Magnetic moments of Li3Cr3CoO8 (C2/m)

The starting structure is Materials Project mp-759061.

VASP relaxed the atoms and the lattice in PBE+U, with PBE PAW potentials (Li_sv, O, Cr_pv, Co), a 520 eV cutoff, Gaussian smearing of 0.05 eV, U = 3.7 eV on Cr d, U = 3.32 eV on Co d and 5×5×5 k-points along the computed cell's own vectors. r2SCAN was run once at that geometry, with no U, from the same starting spins. Its potential for Cr has the 3p shell in the core. The spins are collinear and spin–orbit coupling is left out, so no moment has an orbital part. An atom's moment is the part within a sphere round it, so the atoms' moments needn't add up to the cell's. In a test, such moments on V to Ni lay typically 0.2 to 0.4 μB from measured ordered moments. In a test, a search of spin orders like the one below ended with antiparallel spins for three in four known antiferromagnets, and with parallel ones for seven in eight ferromagnets.

Computing times, on virtual CPUs of a shared server
Method | k-points | Work | Runs | Total CPU time
PBE+U (VASP) | 5×5×5 | 1 cell of 15 atoms, relaxed | 18 | 4.3 h
r2SCAN (VASP) | 5×5×5 | 1 cell of 15 atoms, fixed geometry | 1 | 31 min
A total includes any relaxation, mostly from another method's geometry, and further runs for band edges, spin states, other properties or references, whose cells and meshes can differ.

The relaxed crystal lies within 0.1 Å of the higher symmetry R-3m. In a test of crystals so near a higher symmetry, about one in twenty had stopped over 1 meV per atom short of its minimum. The PBE+U formation energy is against the pure elements, each relaxed by the same method but with no U on Cr or Co. It includes the fitted corrections of Wang et al. (2021) that the Materials Project uses: −0.687 eV for each O, −1.999 eV for each Cr and −1.638 eV for each Co. In a test on known compounds, such values lay typically 0.05 eV per atom from measured enthalpies, and over 0.18 in one case of ten. It doesn't show whether the crystal is stable against other compounds.

The crystal is monoclinic, C2/m (No. 12), with a = 10.111 Å, b = 5.871 Å, c = 5.907 Å, β = 124.8°. These and the sites are of the conventional cell, and the computed one has 15 atoms.

Element | Site | Position | Spin moment in PBE+U (μB) | Spin moment in r2SCAN (μB)
Li | 4f | 1/4, 1/4, 1/2 | 0.00 | 0.00
Li | 2c | 0, 0, 1/2 | 0.00 | 0.00
O | 4i | 0.7429, 0, 0.2274 | 0.00 | −0.01
O | 4i | 0.2289, 0, 0.2133 | −0.01 | 0.00
O | 8j | 0.4933, 0.2646, 0.2143 | 0.01 | −0.02
Cr | 4e | 1/4, 1/4, 0 | 2.91 | 2.76
Cr | 2b | 0, 1/2, 0 | −2.90 | −2.81
Co | 2a | 0, 0, 0 | −1.02 | −0.65

Net spin moment of the 15-atom cell: PBE+U gives 2.00 μB, r2SCAN gives 2.00 μB
Formation energy: PBE+U gives −2.171 eV/atom
Volume: PBE+U gives 9.60 Å³ per atom

In PBE+U the state given has antiparallel spins that don't cancel, and a gap at the computed k-points. Its spins started with sizes of 4 μB on Cr and 0.6 μB on Co. The crystal was first relaxed from a start with parallel spins, and two other patterns of signs were then tried at that geometry. The lower lay 102 meV per atom of Co or Cr below the first state, so it was relaxed in its turn and is the one given. The first had parallel spins, with a net moment of 8.57 μB for this cell. An order that wasn't tried may lie lower. The same was done from high starting moments on Co, which ended 49 meV per atom higher, with up to 2.5 μB on Co. The relaxation kept the symmetry of the atoms and their starting spins. Any distortions of under 0.02 Å were then averaged out. The crystal started in the space group R-3m and ended in C2/m. That change may belong to this one state at 0 K, and need not be seen in a sample.